RbMgInTe2 (Cmme)

RbMgInTe2 was modelled from RbMgAuTe2 (Cmme) by replacing Au by In.

VASP relaxed the cell in r2SCAN, with PBE PAW potentials (Mg, Rb_sv, In_d, Te), a 450 eV cutoff, Gaussian smearing of 0.1 eV. A copy was also relaxed with PBEsol (GPAW), the machine-learned potential PET-MAD-S 1.6 and AM05 (VASP).

Computing times, on virtual CPUs of a shared Intel Xeon server
Method | k-points | One run
r2SCAN (VASP) | 5×5×5 | not given
r2SCAN (GPAW) | 5×5×5 | 16 min on 8 CPUs
PBEsol (GPAW) | 5×5×5 | 3.3 min on 8 CPUs
AM05 (VASP) | 5×5×5 | not given
MS2 (VASP) | 5×5×5 | not given
HSE06 (VASP) | 6×6×6 | not given
PET-MAD-S 1.6 | n/a | under 1 s on 1 CPU
One run is the wall time to compute the 10-atom cell from scratch, at fixed geometry with those k-points, plus any analysis of its bands, orbitals and charges, which differs between methods. HSE06 (VASP) takes its exact exchange from every second k-point along each axis.

The cell's proportions changed by 42% as it relaxed. A machine-learned potential finds that this structure, once disturbed, distorts and gains at least 72 meV per atom. The density of states is a broadened average over interpolated bands, and can be 20% or more from the value at the Fermi level itself.

{"space_group": "Cmme (No. 67)", "abc_angstrom": [6.109, 15.979, 8.472], "angles": [90, 90, 90], "sites": [["Mg", "4a", 0.25, 0, 0], ["Rb", "4g", 0, 0.25, 0.1782], ["Te", "8m", 0, 0.6081, 0.1879], ["In", "4d", 0, 0, 0.5]]}

Formation energy (eV/atom): r2SCAN gives −0.776, PBEsol gives −0.574, PET-MAD-S 1.6 gives −0.784, AM05 gives −0.582
Volume per atom (Å³): r2SCAN gives 41.35, PBEsol gives 39.38, PET-MAD-S 1.6 gives 42.12, AM05 gives 41.14
Density of states at E_F (states/eV per atom): r2SCAN gives 0.13, PBEsol gives 0.18, AM05 gives 0.17

It has no band gap in r2SCAN, and the states at the Fermi level are mainly Te p and In s. It has none in HSE06 either.

At 0 K, PET-MAD-S 1.6 finds it unstable, with imaginary vibration at the zone centre (down to 32i cm⁻¹).